Relaxed structures: BaLaCo2O6

Biaxial strain was applied to BaLaCo2O6 in the (001) plane. Positive strain is tensile. The atoms and the rest of the lattice relaxed, so that the only stress is the imposed one.

BaLaCo2O6 (P4/mmm), spin-polarized, unstable to distortion according to a learned potential, relaxed in PBEsol (VASP):
{"group": "P4/mmm", "cell": {"a": 3.85, "c": 7.566}, "sites": [["Ba", "1b", 0, 0, 0.5], ["Co", "2h", 0.5, 0.5, 0.2513], ["La", "1a", 0, 0, 0], ["O", "1c", 0.5, 0.5, 0], ["O", "1d", 0.5, 0.5, 0.5], ["O", "4i", 0, 0.5, 0.2312]]}

BaLaCo2O6 (P4/mmm), -2% biaxial strain in the (001) plane, spin-polarized, relaxed in PBEsol (VASP):
{"group": "P4/mmm", "cell": {"a": 3.773, "c": 7.769}, "sites": [["Ba", "1b", 0, 0, 0.5], ["Co", "2h", 0.5, 0.5, 0.2513], ["La", "1a", 0, 0, 0], ["O", "1c", 0.5, 0.5, 0], ["O", "1d", 0.5, 0.5, 0.5], ["O", "4i", 0, 0.5, 0.232]]}

BaLaCo2O6 (P4/mmm), -1% biaxial strain in the (001) plane, spin-polarized, relaxed in PBEsol (VASP):
{"group": "P4/mmm", "cell": {"a": 3.811, "c": 7.661}, "sites": [["Ba", "1b", 0, 0, 0.5], ["Co", "2h", 0.5, 0.5, 0.2514], ["La", "1a", 0, 0, 0], ["O", "1c", 0.5, 0.5, 0], ["O", "1d", 0.5, 0.5, 0.5], ["O", "4i", 0, 0.5, 0.2316]]}

BaLaCo2O6 (P4/mmm), +1% biaxial strain in the (001) plane, spin-polarized, relaxed in PBEsol (VASP):
{"group": "P4/mmm", "cell": {"a": 3.888, "c": 7.493}, "sites": [["Ba", "1b", 0, 0, 0.5], ["Co", "2h", 0.5, 0.5, 0.2511], ["La", "1a", 0, 0, 0], ["O", "1c", 0.5, 0.5, 0], ["O", "1d", 0.5, 0.5, 0.5], ["O", "4i", 0, 0.5, 0.2308]]}

BaLaCo2O6 (P4/mmm), +2% biaxial strain in the (001) plane, spin-polarized, relaxed in PBEsol (VASP):
{"group": "P4/mmm", "cell": {"a": 3.927, "c": 7.431}, "sites": [["Ba", "1b", 0, 0, 0.5], ["Co", "2h", 0.5, 0.5, 0.251], ["La", "1a", 0, 0, 0], ["O", "1c", 0.5, 0.5, 0], ["O", "1d", 0.5, 0.5, 0.5], ["O", "4i", 0, 0.5, 0.2304]]}

BaLaCo2O6 (P4/mmm), +2% biaxial strain in the (001) plane, other dimensions held, spin-polarized, relaxed in PBEsol (VASP):
{"group": "P4/mmm", "cell": {"a": 3.927, "c": 7.566}, "sites": [["Ba", "1b", 0, 0, 0.5], ["Co", "2h", 0.5, 0.5, 0.2507], ["La", "1a", 0, 0, 0], ["O", "1c", 0.5, 0.5, 0], ["O", "1d", 0.5, 0.5, 0.5], ["O", "4i", 0, 0.5, 0.23]]}
